Computed properties of Sr2AgBi (P4/mmm)

This crystal was derived from Sr2AgBi (Fm-3m) by rearranging the Ag and Bi atoms into a pattern of space group P4/mmm.

Structure relaxed by r2SCAN in the program VASP. Also run on that structure: the hybrid HSE06 (VASP) and RPA@r2SCAN (VASP). Relaxed separately: PBEsol (GPAW).

Computing times, on virtual CPUs of a shared AMD EPYC server
Method | k-points | One run
r2SCAN (VASP) | 10×10×5 | not given
r2SCAN (GPAW) | 10×10×5 | 2.4 min on 8 CPUs
PBEsol (GPAW) | 10×10×5 | 2.5 min on 2 CPUs
rSCAN (GPAW) | 10×10×5 | 4.3 min on 4 CPUs
HSE06 (VASP) | 10×10×6 | not given
HSE12s (VASP) | 10×10×6 | not given
RPA@r2SCAN (VASP) | n/a | not given
One run is the wall time to compute the 4-atom cell from scratch, at fixed geometry with those k-points, plus any analysis of its bands, orbitals and charges, which differs between methods. HSE06 (VASP) takes its exact exchange from every second k-point along each axis. The RPA's time for a cell covers about twenty starts of its program, on the primitive cell and several k-meshes, which count as one run.

The RPA's numerical error is about 5 meV per atom in a crystal with a clear gap and 15 in one without, or at times three times that, so it doesn't resolve smaller differences. The Fermi velocity is from interpolated bands, which at times puts it 10 to 20% too low. HSE06 tends to make a metal's bands too wide and its moments too large, so a GGA is often nearer to measurement. The density of states is a broadened average over interpolated bands, and can be 20% or more from the value at the Fermi level itself.

The crystal is tetragonal (P4/mmm). Its primitive cell in POSCAR format:
Sr2AgBi
1.0
0 0 -4.04
0 4.04 0
8.0013 0 0
Sr Ag Bi
2 1 1
Direct
0.5 0.5 0.2463
0.5 0.5 0.7537
0 0 0
0 0 0.5

Property | Method and value
Formation energy (eV/atom) | r2SCAN gives −0.606, PBEsol gives −0.535, RPA@r2SCAN gives −0.575
Volume per atom (Å³) | r2SCAN gives 32.65, PBEsol gives 31.17
Density of states at E_F (states/eV per atom) | r2SCAN gives 0.49, HSE06 gives 0.39, PBEsol gives 0.48
Highest phonon at Γ (cm⁻¹) | PBEsol gives 116
Mean Fermi velocity (10⁵ m/s) | r2SCAN gives 6.7, HSE06 gives 8.7, PBEsol gives 7.1

It has no band gap in r2SCAN, and the states at the Fermi level are mainly Bi p and Sr d. It has none in HSE06 or HSE12s either.

At 0 K, PBEsol finds no imaginary vibration at the zone centre, though N12 in the program VASP finds almost no stiffness against one strain. In r2SCAN another structure, of space group Fm-3m, lies 124 meV/atom lower. In RPA@r2SCAN (VASP), at the r2SCAN geometry, another structure, of space group Fm-3m, lies 125 meV/atom lower.